Relaxed structures: NbW3S7Se

One point defect at a time was put into NbW3S7Se: W vacancy (site 1 of 3); S interstitial. The perfect cell has 36 atoms. Its lattice was held, and the atoms relaxed.

A neutral W vacancy (site 1 of 3) in NbW3S7Se (P3m1), 36-atom cell, relaxed in r2SCAN+D3(BJ) (VASP):
{"group": "P31m", "cell": {"a": 5.584, "c": 24.718}, "sites": [["Nb", "3c", 0, 0.6663, 0.1225], ["S", "1a", 0, 0, 0.0584], ["S", "1a", 0, 0, 0.1867], ["S", "1a", 0, 0, 0.5627], ["S", "1a", 0, 0, 0.6874], ["S", "2b", "1/3", "2/3", 0.0582], ["S", "2b", "1/3", "2/3", 0.1865], ["S", "2b", "1/3", "2/3", 0.5626], ["S", "2b", "1/3", "2/3", 0.6874], ["S", "3c", 0, 0.663, 0.4411], ["S", "3c", 0, 0.6667, 0.8114], ["S", "3c", 0, 0.6667, 0.9361], ["Se", "3c", 0, 0.6578, 0.3125], ["W", "1a", 0, 0, 0.8737], ["W", "2b", "1/3", "2/3", 0.3847], ["W", "2b", "1/3", "2/3", 0.8737], ["W", "3c", 0, 0.6665, 0.625]]}

A neutral W vacancy (site 1 of 3) in NbW3S7Se (P3m1), 36-atom cell, relaxed in rev-vdW-DF2 (Quantum ESPRESSO):
{"group": "P31m", "cell": {"a": 5.586, "c": 24.723}, "sites": [["Nb", "3c", 0, 0.6664, 0.1227], ["S", "1a", 0, 0, 0.0579], ["S", "1a", 0, 0, 0.1876], ["S", "1a", 0, 0, 0.5618], ["S", "1a", 0, 0, 0.6878], ["S", "2b", "1/3", "2/3", 0.0578], ["S", "2b", "1/3", "2/3", 0.1874], ["S", "2b", "1/3", "2/3", 0.5616], ["S", "2b", "1/3", "2/3", 0.6878], ["S", "3c", 0, 0.6651, 0.4419], ["S", "3c", 0, 0.6667, 0.8107], ["S", "3c", 0, 0.6667, 0.9367], ["Se", "3c", 0, 0.6646, 0.312], ["W", "1a", 0, 0, 0.8736], ["W", "2b", "1/3", "2/3", 0.3847], ["W", "2b", "1/3", "2/3", 0.8736], ["W", "3c", 0, 0.6664, 0.6247]]}

A neutral S interstitial in NbW3S7Se (P3m1), 36-atom cell, relaxed in r2SCAN+D3(BJ) (VASP) (doubtful: the cells may differ in a second way, such as a distortion that only some of them made, so their differences needn't come from the stated change):
{"group": "P31m", "cell": {"a": 5.584, "c": 24.718}, "sites": [["Nb", "3c", 0, 0.3336, 0.1262], ["S", "1a", 0, 0, 0.7616], ["S", "1a", 0, 0, 0.8387], ["S", "1a", 0, 0, 0.9549], ["S", "2b", "1/3", "2/3", 0.8317], ["S", "2b", "1/3", "2/3", 0.9586], ["S", "3c", 0, 0.3333, 0.4322], ["S", "3c", 0, 0.6624, 0.667], ["S", "3c", 0, 0.6659, 0.5431], ["S", "3c", 0, 0.6668, 0.19], ["S", "3c", 0, 0.6672, 0.0628], ["Se", "3c", 0, 0.3333, 0.3024], ["W", "3c", 0, 0.3322, 0.6049], ["W", "3c", 0, 0.3478, 0.8959], ["W", "3c", 0, 0.6667, 0.371]]}

A neutral S interstitial in NbW3S7Se (P3m1), 36-atom cell, relaxed in rev-vdW-DF2 (Quantum ESPRESSO) (doubtful: the cells may differ in a second way, such as a distortion that only some of them made, so their differences needn't come from the stated change):
{"group": "P31m", "cell": {"a": 5.586, "c": 24.723}, "sites": [["Nb", "3c", 0, 0.3335, 0.126], ["S", "1a", 0, 0, 0.761], ["S", "1a", 0, 0, 0.8394], ["S", "1a", 0, 0, 0.9564], ["S", "2b", "1/3", "2/3", 0.8319], ["S", "2b", "1/3", "2/3", 0.9603], ["S", "3c", 0, 0.3333, 0.4325], ["S", "3c", 0, 0.6625, 0.6672], ["S", "3c", 0, 0.6658, 0.542], ["S", "3c", 0, 0.6667, 0.1906], ["S", "3c", 0, 0.6672, 0.062], ["Se", "3c", 0, 0.3333, 0.3013], ["W", "3c", 0, 0.3322, 0.6044], ["W", "3c", 0, 0.3485, 0.8968], ["W", "3c", 0, 0.6667, 0.3707]]}
